Relaxed structures: TiPtAl

A uniaxial stress strained TiPtAl along [11-20]. Positive strain is tensile. The atoms and the rest of the lattice relaxed, so that the only stress is the imposed one.

TiPtAl (P63/mmc), relaxed in HSE06:
{"group": "P6_3/mmc", "cell": {"a": 4.406, "c": 5.419}, "sites": [["Al", "2d", "1/3", "2/3", 0.75], ["Pt", "2c", "1/3", "2/3", 0.25], ["Ti", "2a", 0, 0, 0]]}

TiPtAl (P63/mmc), -1.2% uniaxial strain along [11-20], relaxed in r2SCAN:
{"group": "Cmcm", "cell": {"a": 4.354, "b": 7.668, "c": 5.461}, "sites": [["Al", "4c", 0, 0.3333, 0.75], ["Pt", "4c", 0, 0.3343, 0.25], ["Ti", "4a", 0, 0, 0]]}

TiPtAl (P63/mmc), -1.2% uniaxial strain along [11-20], relaxed in PBEsol:
{"group": "Cmcm", "cell": {"a": 4.345, "b": 7.647, "c": 5.403}, "sites": [["Al", "4c", 0, 0.3335, 0.75], ["Pt", "4c", 0, 0.3341, 0.25], ["Ti", "4a", 0, 0, 0]]}

TiPtAl (P63/mmc), +1.2% uniaxial strain along [11-20], relaxed in r2SCAN:
{"group": "Cmcm", "cell": {"a": 4.46, "b": 7.602, "c": 5.422}, "sites": [["Al", "4c", 0, 0.3334, 0.25], ["Pt", "4c", 0, 0.3325, 0.75], ["Ti", "4a", 0, 0, 0]]}

TiPtAl (P63/mmc), +1.2% uniaxial strain along [11-20], relaxed in PBEsol:
{"group": "Cmcm", "cell": {"a": 4.45, "b": 7.59, "c": 5.355}, "sites": [["Al", "4c", 0, 0.3332, 0.25], ["Pt", "4c", 0, 0.3327, 0.75], ["Ti", "4a", 0, 0, 0]]}

TiPtAl (P63/mmc), +2.4% uniaxial strain along [11-20], relaxed in r2SCAN:
{"group": "Cmcm", "cell": {"a": 4.513, "b": 7.575, "c": 5.401}, "sites": [["Al", "4c", 0, 0.3334, 0.25], ["Pt", "4c", 0, 0.3318, 0.75], ["Ti", "4a", 0, 0, 0]]}

TiPtAl (P63/mmc), +2.4% uniaxial strain along [11-20], relaxed in PBEsol:
{"group": "Cmcm", "cell": {"a": 4.503, "b": 7.566, "c": 5.332}, "sites": [["Al", "4c", 0, 0.333, 0.25], ["Pt", "4c", 0, 0.3323, 0.75], ["Ti", "4a", 0, 0, 0]]}

TiPtAl (P63/mmc), +2.4% uniaxial strain along [11-20], relaxed in HSE06:
{"group": "Cmcm", "cell": {"a": 4.511, "b": 7.574, "c": 5.385}, "sites": [["Al", "4c", 0, 0.3332, 0.25], ["Pt", "4c", 0, 0.3322, 0.75], ["Ti", "4a", 0, 0, 0]]}

TiPtAl (P63/mmc), +2.4% uniaxial strain along [11-20], other dimensions held, relaxed in r2SCAN:
{"group": "Cmcm", "cell": {"a": 4.513, "b": 7.633, "c": 5.441}, "sites": [["Al", "4c", 0, 0.3335, 0.25], ["Pt", "4c", 0, 0.332, 0.75], ["Ti", "4a", 0, 0, 0]]}

TiPtAl (P63/mmc), +2.4% uniaxial strain along [11-20], other dimensions held, relaxed in PBEsol:
{"group": "Cmcm", "cell": {"a": 4.503, "b": 7.617, "c": 5.379}, "sites": [["Al", "4c", 0, 0.3332, 0.25], ["Pt", "4c", 0, 0.3323, 0.75], ["Ti", "4a", 0, 0, 0]]}
